Relaxed structures: HfZr3O8

One point defect at a time was put into HfZr3O8: Zr vacancy (site 1 of 2); Hf-on-Zr antisite (site 1 of 2). The perfect cell has 48 atoms. Its lattice was held, and the atoms relaxed.

A neutral Zr vacancy (site 1 of 2) in HfZr3O8 (P-4m2), 48-atom cell, spin-polarized, relaxed in PBE (Quantum ESPRESSO):
{"group": "Imm2", "cell": {"a": 7.233, "b": 7.233, "c": 21.089}, "sites": [["Hf", "8e", 0.2492, 0.2465, 0.4998], ["O", "4c", 0.2243, 0.5, 0.9525], ["O", "4c", 0.2366, 0.5, 0.4513], ["O", "4c", 0.2398, 0, 0.8252], ["O", "4c", 0.2429, 0.5, 0.8213], ["O", "4c", 0.2487, 0, 0.7005], ["O", "4c", 0.2494, 0, 0.5755], ["O", "4c", 0.2495, 0.5, 0.5759], ["O", "4c", 0.2496, 0, 0.2009], ["O", "4d", 0, 0.2397, 0.9254], ["O", "4d", 0, 0.2484, 0.049], ["O", "4d", 0, 0.2493, 0.1738], ["O", "4d", 0, 0.2495, 0.5487], ["O", "4d", 0, 0.2503, 0.6735], ["O", "4d", 0, 0.2574, 0.4296], ["O", "4d", 0, 0.2647, 0.7992], ["O", "4d", 0, 0.2759, 0.2979], ["Zr", "2a", 0, 0, 0.1234], ["Zr", "2a", 0, 0, 0.626], ["Zr", "2a", 0, 0, 0.8752], ["Zr", "2b", 0, 0.5, 0.1248], ["Zr", "2b", 0, 0.5, 0.3703], ["Zr", "2b", 0, 0.5, 0.6248], ["Zr", "2b", 0, 0.5, 0.8802], ["Zr", "8e", 0.2462, 0.2491, 0.2501]]}

A neutral Hf-on-Zr antisite (site 1 of 2) in HfZr3O8 (P-4m2), 48-atom cell, relaxed in PBE (Quantum ESPRESSO):
{"group": "Imm2", "cell": {"a": 7.233, "b": 7.233, "c": 21.089}, "sites": [["Hf", "2a", 0, 0, 0.3752], ["Hf", "8e", 0.2498, 0.2498, 0.4999], ["O", "4c", 0.2479, 0, 0.4517], ["O", "4c", 0.2495, 0.5, 0.2016], ["O", "4c", 0.2495, 0.5, 0.7015], ["O", "4c", 0.2496, 0, 0.3269], ["O", "4c", 0.2496, 0.5, 0.3268], ["O", "4c", 0.2498, 0, 0.0762], ["O", "4c", 0.2498, 0, 0.5761], ["O", "4c", 0.25, 0, 0.952], ["O", "4d", 0, 0.2479, 0.2987], ["O", "4d", 0, 0.2496, 0.4237], ["O", "4d", 0, 0.2498, 0.6733], ["O", "4d", 0, 0.2498, 0.1733], ["O", "4d", 0, 0.25, 0.7985], ["O", "4d", 0, 0.2504, 0.9238], ["O", "4d", 0, 0.2505, 0.548], ["O", "4d", 0, 0.2505, 0.048], ["Zr", "2a", 0, 0, 0.1247], ["Zr", "2a", 0, 0, 0.6248], ["Zr", "2a", 0, 0, 0.8752], ["Zr", "2b", 0, 0.5, 0.1248], ["Zr", "2b", 0, 0.5, 0.3755], ["Zr", "2b", 0, 0.5, 0.6248], ["Zr", "2b", 0, 0.5, 0.8749], ["Zr", "8e", 0.2498, 0.2498, 0.2501]]}
